Relaxed structures: YSn3

Films of YSn3 with (111) faces were cut to different thicknesses. Each has the bulk's composition, and bare surfaces. The in-plane lattice was held at the bulk's, and all atoms relaxed.

The (111) surface of YSn3 (Pm-3m), 5.4 Å film, relaxed in PBEsol:
8
Lattice="6.5694 0 0 -3.2847 5.6892 0 0 0 15.6838" pbc="T T F"
Sn 0 1.883 6.473
Sn -1.654 4.748 6.473
Sn 1.654 4.748 6.473
Y 3.285 1.896 6.584
Y 0 3.793 9.1
Sn 1.63 0.941 9.211
Sn 4.939 0.941 9.211
Sn 3.285 3.807 9.211

The (111) surface of YSn3 (Pm-3m), 8.1 Å film, relaxed in PBEsol:
12
Lattice="6.5694 0 0 -3.2847 5.6892 0 0 0 18.3676" pbc="T T F"
Sn 0 1.934 6.405
Sn -1.61 4.722 6.405
Sn 1.61 4.722 6.405
Y 3.285 1.896 6.729
Sn 1.642 0.948 9.184
Sn 4.927 0.948 9.184
Y 0 3.793 9.184
Sn 3.285 3.793 9.184
Y 0 0 11.639
Sn -1.61 2.863 11.963
Sn 1.61 2.863 11.963
Sn 0 5.652 11.963

The (111) surface of YSn3 (Pm-3m), 8.1 Å film, relaxed in r2SCAN:
12
Lattice="6.6407 0 0 -3.3204 5.751 0 0 0 18.3676" pbc="T T F"
Sn 0 1.996 6.361
Sn -1.592 4.753 6.361
Sn 1.592 4.753 6.361
Y 3.32 1.917 6.706
Sn 1.66 0.959 9.184
Sn 4.981 0.959 9.184
Y 0 3.834 9.184
Sn 3.32 3.834 9.184
Y 0 0 11.661
Sn -1.592 2.915 12.007
Sn 1.592 2.915 12.007
Sn 0 5.672 12.007

The (111) surface of YSn3 (Pm-3m), 10.7 Å film, relaxed in PBEsol:
16
Lattice="6.5694 0 0 -3.2847 5.6892 0 0 0 21.0515" pbc="T T F"
Sn 0 1.94 6.454
Sn -1.605 4.719 6.454
Sn 1.605 4.719 6.454
Y 3.285 1.896 6.748
Sn 1.607 0.928 9.145
Sn 4.962 0.928 9.145
Sn 3.285 3.833 9.145
Y 0 3.793 9.318
Y 0 0 11.734
Sn -1.607 2.865 11.907
Sn 1.607 2.865 11.907
Sn 0 5.649 11.907
Y 3.285 1.896 14.303
Sn 0 1.853 14.598
Sn -1.68 4.763 14.598
Sn 1.68 4.763 14.598

The (111) surface of YSn3 (Pm-3m), 13.4 Å film, relaxed in PBEsol:
20
Lattice="6.5694 0 0 -3.2847 5.6892 0 0 0 23.7353" pbc="T T F"
Sn 0 1.975 6.447
Sn -1.574 4.702 6.447
Sn 1.574 4.702 6.447
Y 3.285 1.896 6.767
Sn 1.6 0.924 9.178
Sn 4.969 0.924 9.178
Sn 3.285 3.842 9.178
Y 0 3.793 9.334
Y 0 0 11.868
Sn 3.285 0 11.868
Sn -1.642 2.845 11.868
Sn 1.642 2.845 11.868
Y 3.285 1.896 14.401
Sn 0 1.847 14.558
Sn -1.685 4.766 14.558
Sn 1.685 4.766 14.558
Y 0 3.793 16.968
Sn 1.711 0.988 17.288
Sn 4.859 0.988 17.288
Sn 3.285 3.714 17.288
